Relaxed structures: BaLaFeRuO6

The Fe and Ru atoms of BaLaFeRuO6 were arranged in different patterns on the sites that they share. All patterns used one cell of 20 atoms with 4 of these sites, and the atoms and the lattice relaxed.

BaLaFeRuO6 (P-42c), spin-polarized, unstable to distortion according to a learned potential, relaxed in PBEsol (VASP) (doubtful):
{"group": "P-42c", "cell": {"a": 5.585, "c": 7.768}, "sites": [["Ba", "2d", 0, 0.5, 0.25], ["Fe", "2e", 0, 0, 0], ["La", "2b", 0, 0.5, 0.75], ["O", "2a", 0, 0, 0.25], ["O", "2c", 0.5, 0.5, 0.25], ["O", "8n", 0.2125, 0.2866, 0.9834], ["Ru", "2f", 0.5, 0.5, 0]]}

BaLaFeRuO6 (P-421m), spin-polarized, relaxed in PBEsol (VASP):
{"group": "P-42_1m", "cell": {"a": 5.471, "c": 8.029}, "sites": [["Ba", "2c", 0, 0.5, 0.2473], ["Fe", "2a", 0, 0, 0], ["La", "2c", 0, 0.5, 0.7751], ["O", "4d", 0, 0, 0.2494], ["O", "4e", 0.1941, 0.6941, 0.522], ["O", "4e", 0.2384, 0.2616, 0.9952], ["Ru", "2b", 0, 0, 0.5]]}
